Relaxed structures: Ba2PbF6

Biaxial strain was applied to Ba2PbF6 in the (010) plane. Positive strain is tensile. The atoms and the rest of the lattice relaxed, so that the only stress is the imposed one.

Ba2PbF6 (Immm), relaxed in r2SCAN+SOC (our DFT code):
{"group": "Immm", "cell": {"a": 4.324, "b": 6.101, "c": 12.913}, "sites": [["Ba", "4i", 0, 0, 0.3348], ["F", "4h", 0, 0.2619, 0.5], ["F", "8l", 0, 0.2447, 0.1623], ["Pb", "2a", 0, 0, 0]]}

Ba2PbF6 (Immm), relaxed in MS-B86bl (VASP):
{"group": "Immm", "cell": {"a": 4.385, "b": 6.184, "c": 13.091}, "sites": [["Ba", "4i", 0, 0, 0.3348], ["F", "4h", 0, 0.2607, 0.5], ["F", "8l", 0, 0.2452, 0.1625], ["Pb", "2a", 0, 0, 0]]}

Ba2PbF6 (Immm), relaxed in optB88-vdW (SIESTA):
{"group": "Immm", "cell": {"a": 4.315, "b": 6.087, "c": 12.884}, "sites": [["Ba", "4i", 0, 0, 0.3345], ["F", "4h", 0, 0.2613, 0.5], ["F", "8l", 0, 0.2454, 0.1629], ["Pb", "2a", 0, 0, 0]]}

Ba2PbF6 (Immm), -0.8% biaxial strain in the (010) plane, relaxed in HSE06 (our DFT code):
{"group": "Immm", "cell": {"a": 4.302, "b": 6.165, "c": 12.856}, "sites": [["Ba", "4i", 0, 0, 0.3346], ["F", "4h", 0, 0.2606, 0.5], ["F", "8l", 0, 0.2452, 0.1628], ["Pb", "2a", 0, 0, 0]]}

Ba2PbF6 (Immm), -0.8% biaxial strain in the (010) plane, relaxed in PBEsol (our DFT code):
{"group": "Immm", "cell": {"a": 4.258, "b": 6.103, "c": 12.721}, "sites": [["Ba", "4i", 0, 0, 0.3346], ["F", "4h", 0, 0.2607, 0.5], ["F", "8l", 0, 0.2454, 0.1629], ["Pb", "2a", 0, 0, 0]]}

Ba2PbF6 (Immm), -0.8% biaxial strain in the (010) plane, relaxed in r2SCAN (our DFT code):
{"group": "Immm", "cell": {"a": 4.289, "b": 6.151, "c": 12.814}, "sites": [["Ba", "4i", 0, 0, 0.3347], ["F", "4h", 0, 0.2621, 0.5], ["F", "8l", 0, 0.2446, 0.1624], ["Pb", "2a", 0, 0, 0]]}

Ba2PbF6 (Immm), -0.8% biaxial strain in the (010) plane, relaxed in r2SCAN+SOC (our DFT code):
{"group": "Immm", "cell": {"a": 4.289, "b": 6.15, "c": 12.81}, "sites": [["Ba", "4i", 0, 0, 0.3347], ["F", "4h", 0, 0.2622, 0.5], ["F", "8l", 0, 0.2446, 0.1624], ["Pb", "2a", 0, 0, 0]]}

Ba2PbF6 (Immm), -0.8% biaxial strain in the (010) plane, relaxed in MS-B86bl (VASP):
{"group": "Immm", "cell": {"a": 4.349, "b": 6.226, "c": 12.987}, "sites": [["Ba", "4i", 0, 0, 0.3347], ["F", "4h", 0, 0.261, 0.5], ["F", "8l", 0, 0.2451, 0.1626], ["Pb", "2a", 0, 0, 0]]}

Ba2PbF6 (Immm), -0.8% biaxial strain in the (010) plane, relaxed in optB88-vdW (SIESTA):
{"group": "Immm", "cell": {"a": 4.28, "b": 6.139, "c": 12.781}, "sites": [["Ba", "4i", 0, 0, 0.3344], ["F", "4h", 0, 0.2616, 0.5], ["F", "8l", 0, 0.2455, 0.163], ["Pb", "2a", 0, 0, 0]]}

Ba2PbF6 (Immm), +0.8% biaxial strain in the (010) plane, relaxed in HSE06 (our DFT code):
{"group": "Immm", "cell": {"a": 4.372, "b": 6.078, "c": 13.064}, "sites": [["Ba", "4i", 0, 0, 0.3348], ["F", "4h", 0, 0.26, 0.5], ["F", "8l", 0, 0.2453, 0.1625], ["Pb", "2a", 0, 0, 0]]}

Ba2PbF6 (Immm), +0.8% biaxial strain in the (010) plane, relaxed in PBEsol (our DFT code):
{"group": "Immm", "cell": {"a": 4.327, "b": 6.009, "c": 12.926}, "sites": [["Ba", "4i", 0, 0, 0.3348], ["F", "4h", 0, 0.2601, 0.5], ["F", "8l", 0, 0.2455, 0.1627], ["Pb", "2a", 0, 0, 0]]}

Ba2PbF6 (Immm), +0.8% biaxial strain in the (010) plane, relaxed in r2SCAN (our DFT code):
{"group": "Immm", "cell": {"a": 4.358, "b": 6.055, "c": 13.021}, "sites": [["Ba", "4i", 0, 0, 0.3349], ["F", "4h", 0, 0.2614, 0.5], ["F", "8l", 0, 0.2448, 0.1622], ["Pb", "2a", 0, 0, 0]]}

Ba2PbF6 (Immm), +0.8% biaxial strain in the (010) plane, relaxed in r2SCAN+SOC (our DFT code):
{"group": "Immm", "cell": {"a": 4.358, "b": 6.054, "c": 13.016}, "sites": [["Ba", "4i", 0, 0, 0.3349], ["F", "4h", 0, 0.2615, 0.5], ["F", "8l", 0, 0.2448, 0.1622], ["Pb", "2a", 0, 0, 0]]}

Ba2PbF6 (Immm), +0.8% biaxial strain in the (010) plane, relaxed in MS-B86bl (VASP):
{"group": "Immm", "cell": {"a": 4.42, "b": 6.142, "c": 13.197}, "sites": [["Ba", "4i", 0, 0, 0.335], ["F", "4h", 0, 0.2603, 0.5], ["F", "8l", 0, 0.2453, 0.1624], ["Pb", "2a", 0, 0, 0]]}

Ba2PbF6 (Immm), +0.8% biaxial strain in the (010) plane, relaxed in optB88-vdW (SIESTA):
{"group": "Immm", "cell": {"a": 4.349, "b": 6.037, "c": 12.988}, "sites": [["Ba", "4i", 0, 0, 0.3346], ["F", "4h", 0, 0.2609, 0.5], ["F", "8l", 0, 0.2456, 0.1628], ["Pb", "2a", 0, 0, 0]]}

Ba2PbF6 (Immm), +1.6% biaxial strain in the (010) plane, relaxed in HSE06 (our DFT code):
{"group": "Immm", "cell": {"a": 4.406, "b": 6.036, "c": 13.167}, "sites": [["Ba", "4i", 0, 0, 0.3349], ["F", "4h", 0, 0.2597, 0.5], ["F", "8l", 0, 0.2454, 0.1624], ["Pb", "2a", 0, 0, 0]]}

Ba2PbF6 (Immm), +1.6% biaxial strain in the (010) plane, relaxed in PBEsol (our DFT code):
{"group": "Immm", "cell": {"a": 4.361, "b": 5.964, "c": 13.028}, "sites": [["Ba", "4i", 0, 0, 0.3349], ["F", "4h", 0, 0.2598, 0.5], ["F", "8l", 0, 0.2456, 0.1626], ["Pb", "2a", 0, 0, 0]]}

Ba2PbF6 (Immm), +1.6% biaxial strain in the (010) plane, relaxed in r2SCAN (our DFT code):
{"group": "Immm", "cell": {"a": 4.393, "b": 6.01, "c": 13.124}, "sites": [["Ba", "4i", 0, 0, 0.335], ["F", "4h", 0, 0.2611, 0.5], ["F", "8l", 0, 0.2449, 0.1621], ["Pb", "2a", 0, 0, 0]]}

Ba2PbF6 (Immm), +1.6% biaxial strain in the (010) plane, relaxed in r2SCAN+SOC (our DFT code):
{"group": "Immm", "cell": {"a": 4.393, "b": 6.008, "c": 13.119}, "sites": [["Ba", "4i", 0, 0, 0.335], ["F", "4h", 0, 0.2612, 0.5], ["F", "8l", 0, 0.2449, 0.1621], ["Pb", "2a", 0, 0, 0]]}

Ba2PbF6 (Immm), +1.6% biaxial strain in the (010) plane, relaxed in MS-B86bl (VASP):
{"group": "Immm", "cell": {"a": 4.455, "b": 6.103, "c": 13.302}, "sites": [["Ba", "4i", 0, 0, 0.3352], ["F", "4h", 0, 0.26, 0.5], ["F", "8l", 0, 0.2454, 0.1621], ["Pb", "2a", 0, 0, 0]]}

Ba2PbF6 (Immm), +1.6% biaxial strain in the (010) plane, relaxed in optB88-vdW (SIESTA):
{"group": "Immm", "cell": {"a": 4.384, "b": 5.984, "c": 13.091}, "sites": [["Ba", "4i", 0, 0, 0.3347], ["F", "4h", 0, 0.2605, 0.5], ["F", "8l", 0, 0.2457, 0.1626], ["Pb", "2a", 0, 0, 0]]}

Ba2PbF6 (Immm), +1.6% biaxial strain in the (010) plane, other dimensions held, relaxed in HSE06 (our DFT code):
{"group": "Immm", "cell": {"a": 4.406, "b": 6.121, "c": 13.167}, "sites": [["Ba", "4i", 0, 0, 0.3349], ["F", "4h", 0, 0.2597, 0.5], ["F", "8l", 0, 0.2454, 0.1624], ["Pb", "2a", 0, 0, 0]]}

Ba2PbF6 (Immm), +1.6% biaxial strain in the (010) plane, other dimensions held, relaxed in PBEsol (our DFT code):
{"group": "Immm", "cell": {"a": 4.361, "b": 6.056, "c": 13.028}, "sites": [["Ba", "4i", 0, 0, 0.3348], ["F", "4h", 0, 0.2599, 0.5], ["F", "8l", 0, 0.2456, 0.1626], ["Pb", "2a", 0, 0, 0]]}

Ba2PbF6 (Immm), +1.6% biaxial strain in the (010) plane, other dimensions held, relaxed in r2SCAN (our DFT code):
{"group": "Immm", "cell": {"a": 4.393, "b": 6.103, "c": 13.124}, "sites": [["Ba", "4i", 0, 0, 0.335], ["F", "4h", 0, 0.2611, 0.5], ["F", "8l", 0, 0.2448, 0.1621], ["Pb", "2a", 0, 0, 0]]}

Ba2PbF6 (Immm), +1.6% biaxial strain in the (010) plane, other dimensions held, relaxed in r2SCAN+SOC (our DFT code):
{"group": "Immm", "cell": {"a": 4.393, "b": 6.101, "c": 13.119}, "sites": [["Ba", "4i", 0, 0, 0.335], ["F", "4h", 0, 0.2612, 0.5], ["F", "8l", 0, 0.2448, 0.1621], ["Pb", "2a", 0, 0, 0]]}

Ba2PbF6 (Immm), +1.6% biaxial strain in the (010) plane, other dimensions held, relaxed in MS-B86bl (VASP):
{"group": "Immm", "cell": {"a": 4.455, "b": 6.184, "c": 13.302}, "sites": [["Ba", "4i", 0, 0, 0.3352], ["F", "4h", 0, 0.26, 0.5], ["F", "8l", 0, 0.2453, 0.1621], ["Pb", "2a", 0, 0, 0]]}

Ba2PbF6 (Immm), +1.6% biaxial strain in the (010) plane, other dimensions held, relaxed in optB88-vdW (SIESTA):
{"group": "Immm", "cell": {"a": 4.384, "b": 6.087, "c": 13.091}, "sites": [["Ba", "4i", 0, 0, 0.3346], ["F", "4h", 0, 0.2608, 0.5], ["F", "8l", 0, 0.2455, 0.1627], ["Pb", "2a", 0, 0, 0]]}
